Computed properties of LuYIr6C4 (P6/mmm)

LuYIr6C4 was built from LuLaIr6B4 (P6/mmm; itself made from LuIr3B2 by substitution) by replacing La by Y, then replacing B by C.

PBE: plane-wave DFT (GPAW), gave the structure
SevenNet-l3i5: machine-learned potential, relaxed for itself
SCAN: meta-GGA DFT (VASP), at the PBE geometry

Computing times, on virtual CPUs of a shared server
Method | k-points | One run
PBE (GPAW) | 6×6×5 | 2.5 min on 6 CPUs
SCAN (VASP) | 6×6×5 | not given
SevenNet-l3i5 | n/a | 1.1 s on 1 CPU
One run is the wall time to compute the 12-atom cell from scratch, at fixed geometry with those k-points, plus any analysis of its bands, orbitals and charges, which differs between methods.

A machine-learned potential finds that this structure, once disturbed, distorts and gains at least 184 meV per atom. The density of states is a broadened average over interpolated bands, and can be 20% or more from the value at the Fermi level itself. The formation energy's elemental references include diamond-cubic C.

data_LuYIr6C4
_symmetry_space_group_name_H-M 'P6/mmm'
_symmetry_Int_Tables_number 191
_cell_length_a 5.382
_cell_length_b 5.382
_cell_length_c 6.254
_cell_angle_alpha 90
_cell_angle_beta 90
_cell_angle_gamma 120
loop_
_atom_site_label
_atom_site_fract_x
_atom_site_fract_y
_atom_site_fract_z
C1 0.3333 0.6667 0
C2 0.3333 0.6667 0.5
Y1 0 0 0.5
Lu1 0 0 0
Ir1 0 0.5 0.2484

Method | Formation energy (eV/atom) | Volume per atom (Å³) | Density of states within 0.4 eV of E_F (states/eV per atom)
PBE | 0.119 | 13.07 | 0.48
SevenNet-l3i5 | 0.105 | 12.99 | n/a
SCAN | n/a | n/a | 0.40

It has no band gap in PBE.

At 0 K, SevenNet-l3i5 finds it unstable, with imaginary vibration at the zone centre (down to 286i cm⁻¹). In PBE it is unstable against its elements.